Relaxed structures: LaSb

The outermost plane of La on both faces of a (110) film of LaSb was replaced by Y, Gd or Lu. The film has 10 atoms in its cell. They relaxed, at the in-plane lattice that an earlier step gave it.

A (110) film of LaSb, about 15 Å thick, relaxed in PBEsol (our DFT code):
10
Lattice="3.3928 0 0 0 5.8424 0 0 0 24.6859" pbc="T T F"
Sb 1.696 0 6.403
La 0 2.921 6.656
La 0 0 9.378
Sb 1.696 2.921 9.44
Sb 1.696 0 12.343
La 0 2.921 12.343
Sb 1.696 2.921 15.246
La 0 0 15.308
La 0 2.921 18.03
Sb 1.696 0 18.283

A (110) film of LaSb, about 15 Å thick, relaxed in vdW-DF3-opt2 (Quantum ESPRESSO):
10
Lattice="3.3928 0 0 0 5.8424 0 0 0 24.6859" pbc="T T F"
Sb 1.696 0 6.331
La 0 2.921 6.594
La 0 0 9.341
Sb 1.696 2.921 9.408
Sb 1.696 0 12.343
La 0 2.921 12.343
La 0 0 15.345
Sb 1.696 2.921 15.278
La 0 2.921 18.092
Sb 1.696 0 18.355

A (110) film of LaSb, about 15 Å thick, relaxed in r2SCAN (our DFT code):
10
Lattice="3.3928 0 0 0 5.8424 0 0 0 24.6859" pbc="T T F"
Sb 1.696 0 6.237
La 0 2.921 6.496
La 0 0 9.286
Sb 1.696 2.921 9.351
Sb 1.696 0 12.343
La 0 2.921 12.343
Sb 1.696 2.921 15.335
La 0 0 15.4
La 0 2.921 18.19
Sb 1.696 0 18.449

A (110) film of LaSb, about 15 Å thick, with Y for the outermost La, relaxed in PBEsol (our DFT code):
10
Lattice="3.3928 0 0 0 5.8424 0 0 0 24.8801" pbc="T T F"
Sb 1.696 0 6.56
Y 0 2.921 6.85
La 0 0 9.495
Sb 1.696 2.921 9.493
Sb 1.696 0 12.44
La 0 2.921 12.44
La 0 0 15.385
Sb 1.696 2.921 15.387
Y 0 2.921 18.03
Sb 1.696 0 18.32

A (110) film of LaSb, about 15 Å thick, with Y for the outermost La, relaxed in vdW-DF3-opt2 (Quantum ESPRESSO):
10
Lattice="3.3928 0 0 0 5.8424 0 0 0 24.8801" pbc="T T F"
Sb 1.696 0 6.488
Y 0 2.921 6.788
La 0 0 9.457
Sb 1.696 2.921 9.46
Sb 1.696 0 12.44
La 0 2.921 12.44
La 0 0 15.423
Sb 1.696 2.921 15.42
Y 0 2.921 18.092
Sb 1.696 0 18.392

A (110) film of LaSb, about 15 Å thick, with Y for the outermost La, relaxed in r2SCAN (our DFT code):
10
Lattice="3.3928 0 0 0 5.8424 0 0 0 24.8801" pbc="T T F"
Sb 1.696 0 6.393
Y 0 2.921 6.701
La 0 0 9.398
Sb 1.696 2.921 9.403
Sb 1.696 0 12.44
La 0 2.921 12.44
La 0 0 15.482
Sb 1.696 2.921 15.478
Y 0 2.921 18.179
Sb 1.696 0 18.487

A (110) film of LaSb, about 15 Å thick, with Gd for the outermost La, spin-polarized, relaxed in PBEsol (our DFT code):
10
Lattice="3.3928 0 0 0 5.8424 0 0 0 24.8801" pbc="T T F"
Sb 1.696 0 6.544
Gd 0 2.921 6.853
La 0 0 9.506
Sb 1.696 2.921 9.515
Sb 1.696 0 12.44
La 0 2.921 12.44
La 0 0 15.374
Sb 1.696 2.921 15.365
Gd 0 2.921 18.027
Sb 1.696 0 18.336

A (110) film of LaSb, about 15 Å thick, with Gd for the outermost La, spin-polarized, relaxed in r2SCAN (our DFT code):
10
Lattice="3.3928 0 0 0 5.8424 0 0 0 24.8801" pbc="T T F"
Sb 1.696 0 6.403
Gd 0 2.921 6.736
La 0 0 9.42
Sb 1.696 2.921 9.44
Sb 1.696 0 12.44
La 0 2.921 12.44
Sb 1.696 2.921 15.44
La 0 0 15.46
Gd 0 2.921 18.144
Sb 1.696 0 18.477

A (110) film of LaSb, about 15 Å thick, with Lu for the outermost La, relaxed in PBEsol (our DFT code):
10
Lattice="3.3928 0 0 0 5.8424 0 0 0 24.8801" pbc="T T F"
Sb 1.696 0 6.591
Lu 0 2.921 6.887
La 0 0 9.504
Sb 1.696 2.921 9.481
Sb 1.696 0 12.44
La 0 2.921 12.44
La 0 0 15.376
Sb 1.696 2.921 15.399
Lu 0 2.921 17.993
Sb 1.696 0 18.29

A (110) film of LaSb, about 15 Å thick, with Lu for the outermost La, relaxed in r2SCAN (our DFT code):
10
Lattice="3.3928 0 0 0 5.8424 0 0 0 24.8801" pbc="T T F"
Sb 1.696 0 6.438
Lu 0 2.921 6.757
La 0 0 9.413
Sb 1.696 2.921 9.389
Sb 1.696 0 12.44
La 0 2.921 12.44
La 0 0 15.467
Sb 1.696 2.921 15.491
Lu 0 2.921 18.123
Sb 1.696 0 18.443
